Relaxed structures: ThSi2

One point defect at a time was put into ThSi2: Si vacancy; Th vacancy. The perfect cell has 30 atoms. Its lattice was held, and the atoms relaxed.

A neutral Si vacancy in ThSi2 (I41/amd), 30-atom cell, relaxed in r2SCAN:
29
Lattice="-8.2815 4.1408 0 -4.1408 -8.2815 0 -2.0704 6.2111 7.1867" pbc="T T T"
Th -6.211 -2.07 0.001
Si -4.133 -4.113 1.184
Si -8.29 -0.028 1.184
Si -8.281 4.141 1.218
Si -8.282 -4.285 1.279
Si -4.141 0.144 1.279
Si -8.293 -2.132 2.368
Si -12.464 -2.047 2.394
Si -4.13 -2.009 2.368
Si -8.24 2.047 2.394
Th -6.181 -4.102 3.607
Th -10.352 0 3.588
Th -6.241 -0.039 3.607
Th -10.325 4.105 3.609
Th -6.238 4.177 3.609
Si -4.141 2.07 4.671
Si -8.289 -2.068 4.785
Si -12.414 2.068 4.785
Si -8.286 2.076 4.813
Si -8.277 6.206 4.813
Si -6.181 2.082 5.949
Si -10.382 6.199 5.949
Si -6.211 -2.07 5.984
Si -10.361 2.069 6.031
Si -6.202 6.212 6.031
Th -8.241 0.006 7.155
Th -12.433 4.129 7.185
Th -4.13 4.152 7.185
Th -8.322 8.275 7.155

A neutral Si vacancy in ThSi2 (I41/amd), 30-atom cell, relaxed in PBEsol:
29
Lattice="-8.1705 4.0853 0 -4.0853 -8.1705 0 -2.0426 6.1279 7.183" pbc="T T T"
Th -6.128 -2.043 0.008
Si -4.075 -4.059 1.179
Si -8.181 -0.026 1.179
Si -8.171 4.085 1.204
Si -8.169 -4.289 1.313
Si -4.086 0.204 1.313
Si -8.181 -2.113 2.359
Si -12.288 -2.023 2.4
Si -4.075 -1.972 2.359
Si -8.139 2.023 2.4
Th -6.094 -4.051 3.603
Th -10.213 0 3.59
Th -6.162 -0.034 3.603
Th -10.185 4.055 3.606
Th -6.156 4.116 3.606
Si -4.085 2.043 4.599
Si -8.19 -2.045 4.774
Si -12.236 2.045 4.774
Si -8.175 2.049 4.812
Si -8.166 6.122 4.812
Si -6.078 2.053 5.945
Si -10.263 6.117 5.945
Si -6.128 -2.043 5.973
Si -10.218 2.042 6.056
Si -6.123 6.128 6.056
Th -8.126 0.005 7.149
Th -8.215 8.165 7.149
Th -12.261 4.074 7.179
Th -4.08 4.097 7.179

A neutral Th vacancy in ThSi2 (I41/amd), 30-atom cell, relaxed in r2SCAN:
{"group": "I-4", "cell": {"a": 9.259, "c": 14.373}, "sites": [["Si", "4e", 0, 0, 0.416], ["Si", "4f", 0, 0.5, 0.6648], ["Si", "8g", 0.0969, 0.7984, 0.3335], ["Si", "8g", 0.0987, 0.3032, 0.0841], ["Si", "8g", 0.0998, 0.7962, 0.1664], ["Si", "8g", 0.1002, 0.298, 0.9176], ["Th", "2a", 0, 0, 0], ["Th", "8g", 0.0992, 0.3007, 0.4987], ["Th", "8g", 0.1003, 0.7975, 0.7505]]}

A neutral Th vacancy in ThSi2 (I41/amd), 30-atom cell, relaxed in PBEsol:
{"group": "I-4", "cell": {"a": 9.135, "c": 14.366}, "sites": [["Si", "4e", 0, 0, 0.4161], ["Si", "4f", 0, 0.5, 0.6656], ["Si", "8g", 0.0959, 0.7971, 0.333], ["Si", "8g", 0.0981, 0.304, 0.0835], ["Si", "8g", 0.1003, 0.7946, 0.167], ["Si", "8g", 0.1004, 0.2979, 0.9174], ["Th", "2a", 0, 0, 0], ["Th", "8g", 0.0995, 0.7984, 0.7508], ["Th", "8g", 0.0998, 0.2997, 0.5]]}
